Computed properties of Eu3LuHg2Cd2 (P-4m2)

This crystal was built from Eu2HgIn (Fm-3m) by replacing In by Cd, then replacing 25% of the Eu by Lu in an ordered pattern.

Method
The geometry is from PBE (VASP, 500 eV cutoff) under symmetry constraints. Values from the machine-learned potential MACE-MPA-0 follow a separate relaxation.

Computing times, on virtual CPUs of a shared server
Method | k-points | One run
PBE (VASP) | 7×7×5 | 17 min on 16 CPUs
MACE-MPA-0 | n/a | under 1 s on 1 CPU
One run is the wall time to compute the 8-atom cell from scratch, at fixed geometry with those k-points, plus any analysis of its bands, orbitals and charges, which differs between methods.

The density of states is a broadened average over interpolated bands, and can be 20% or more from the value at the Fermi level itself. The orbitals' densities at the program's own Fermi level add up to more than the PBE density of states. Two such values in three are over 10% too low, and some by half. PBE: Without U the 4f levels lie too near the Fermi level. Bulk Eu3LuHg2Cd2 was computed with parallel spins. At its relaxed geometry under PBE, one antiparallel start ends within 15 meV per magnetic atom, so the true order is left open. The k-mesh alone changes the proportions of a cell here by 1.1%, so axial ratios and single lattice constants are uncertain by about that much.

Structure
The crystal is tetragonal (P-4m2). Its primitive cell in POSCAR format:
Eu3LuHg2Cd2
1.0
0 3.842 -3.842
0 3.842 3.842
7.6676 0 0
Cd Lu Eu Hg
2 1 3 2
Direct
0 0 0.0133
0.5 0.5 0.4867
0 0.5 0.25
0.5 0 0.75
0 0.5 0.75
0.5 0 0.25
0 0 0.4846
0.5 0.5 0.0154

Stability
At 0 K, MACE-MPA-0 finds no imaginary vibration in a supercell of 64 atoms. Its PBE energy of mixing from Eu2HgCd and Lu2HgCd in the Fm-3m structure is +15 meV/atom.

Properties
Formation energy (eV/atom): PBE gives −0.429, MACE-MPA-0 gives −0.418
Spin moment per atom (μB): PBE gives 2.64
Volume per atom (Å³): PBE gives 28.30, MACE-MPA-0 gives 28.75
Bulk modulus (GPa): MACE-MPA-0 gives 38
Density of states within 0.4 eV of E_F (states/eV per atom): PBE gives 1.69

It has no band gap in PBE.